Relaxed structures: InGa3P4

Films of InGa3P4 with (010) faces were cut to different thicknesses. Each has the bulk's composition, and bare surfaces. Indices refer to the conventional cell of the ordered crystal (Cm). On the cubic axes of the simpler crystal in which Ga and In aren't told apart, (010) is of the type {110}. The in-plane lattice was held at the bulk's, and all atoms relaxed.

InGa3P4 (Cm), relaxed in PBEsol (Quantum ESPRESSO):
{"group": "Cm", "cell": {"a": 13.001, "b": 3.915, "c": 6.8, "beta": 99.92}, "sites": [["Ga", "2a", 0.0026, 0, 0.0056], ["Ga", "2a", 0.2502, 0.5, 0.25], ["Ga", "2a", 0.4976, 0, 0.4944], ["In", "2a", 0.2491, 0, 0.749], ["P", "2a", 0.0518, 0, 0.6838], ["P", "2a", 0.0655, 0.5, 0.1888], ["P", "2a", 0.3138, 0, 0.4224], ["P", "2a", 0.3194, 0.5, 0.956]]}

The (010) surface of InGa3P4 (Cm), 3.9 Å film, relaxed in PBEsol (Quantum ESPRESSO):
16
Lattice="6.7995 -0.0001 0 -2.2396 12.8065 0 0 0 14.958" pbc="T T F"
P 3.35 2.184 6.224
P 0.954 5.635 6.218
P -1.374 8.672 6.237
P 3.244 11.841 6.477
In 1.329 3.339 7.146
Ga -0.991 6.551 7.104
Ga 3.581 0.126 7.272
Ga 3.606 9.677 7.27
Ga 4.726 3.274 7.688
Ga 2.462 6.529 7.686
In 0.209 9.742 7.812
Ga 0.129 0.147 7.854
P 4.364 5.437 8.481
P -0.254 2.269 8.721
P 2.23 8.587 8.734
P -0.166 12.038 8.74

The (010) surface of InGa3P4 (Cm), 5.9 Å film, relaxed in PBEsol (Quantum ESPRESSO):
24
Lattice="6.7995 -0.0001 0 -2.2396 12.8065 0 0 0 16.916" pbc="T T F"
P -1.235 8.735 6.19
P 3.585 2.366 6.287
P 1.109 5.783 6.317
P 3.445 11.964 6.346
In 1.314 3.322 6.749
Ga 3.637 0.126 6.886
Ga -1.023 6.529 6.881
Ga 3.572 9.699 6.861
P -0.209 2.229 8.458
Ga 4.376 3.051 8.458
P 4.357 5.461 8.458
Ga 2.087 6.278 8.458
P 2.206 8.656 8.458
In -0.201 9.472 8.458
P -0.124 12.021 8.458
Ga 4.359 12.663 8.458
Ga 3.637 0.126 10.03
Ga -1.023 6.529 10.035
Ga 3.572 9.699 10.055
In 1.314 3.322 10.167
P 3.585 2.366 10.629
P 1.109 5.783 10.599
P 3.445 11.964 10.57
P -1.235 8.735 10.726

The (010) surface of InGa3P4 (Cm), 7.8 Å film, relaxed in PBEsol (Quantum ESPRESSO):
32
Lattice="6.7995 -0.0001 0 -2.2396 12.8065 0 0 0 18.874" pbc="T T F"
P -1.246 8.727 6.133
P 3.576 2.362 6.245
P 1.134 5.794 6.332
P 3.427 11.959 6.375
In 1.365 3.354 6.871
Ga 3.656 0.164 6.99
Ga -0.97 6.572 6.962
Ga 3.629 9.714 6.97
Ga 4.444 3.118 8.312
In -0.096 9.529 8.265
Ga 2.193 6.343 8.375
Ga 4.416 12.708 8.389
P -0.18 2.259 8.499
P 4.429 5.497 8.487
P -0.094 12.052 8.504
P 2.277 8.702 8.556
P 3.397 2.299 10.318
P 1.026 5.649 10.37
P -1.299 8.663 10.375
P 3.309 11.9 10.387
Ga 5.535 6.304 10.485
Ga 1.073 12.746 10.499
In 1.024 3.125 10.609
Ga 3.324 9.522 10.562
Ga 0.15 0.169 11.912
Ga 4.748 3.311 11.904
Ga 2.536 6.568 11.884
In 0.245 9.757 12.003
P 4.547 5.555 12.499
P 0.014 12.197 12.542
P 2.457 8.765 12.629
P -0.127 2.324 12.741

The (010) surface of InGa3P4 (Cm), 9.8 Å film, relaxed in PBEsol (Quantum ESPRESSO):
40
Lattice="6.7995 -0.0001 0 -2.2396 12.8065 0 0 0 20.832" pbc="T T F"
P -1.209 8.744 6.146
P 3.622 2.391 6.286
P 1.15 5.827 6.351
P 3.466 11.979 6.379
In 1.393 3.382 6.812
Ga 3.653 9.73 6.93
Ga 3.692 0.181 6.979
Ga -0.962 6.586 6.964
In -0.095 9.533 8.315
P -0.169 2.258 8.395
Ga 4.454 3.119 8.391
Ga 2.185 6.35 8.424
Ga 4.438 12.711 8.416
P 4.421 5.501 8.48
P 2.28 8.706 8.484
P -0.072 12.061 8.479
P 3.461 2.333 10.416
In 1.061 3.138 10.416
P 1.053 5.678 10.416
Ga 5.552 6.326 10.416
P -1.278 8.691 10.416
Ga 3.336 9.556 10.416
P 3.371 11.932 10.416
Ga 1.128 12.766 10.416
P 2.28 8.706 12.348
P -0.169 2.258 12.437
Ga 4.454 3.119 12.441
P 4.421 5.501 12.352
Ga 2.185 6.35 12.408
P -0.072 12.061 12.353
Ga 4.438 12.711 12.416
In -0.095 9.533 12.517
Ga 3.692 0.181 13.853
Ga -0.962 6.586 13.868
Ga 3.653 9.73 13.902
In 1.393 3.382 14.02
P 3.622 2.391 14.546
P 1.15 5.827 14.481
P 3.466 11.979 14.453
P -1.209 8.744 14.686
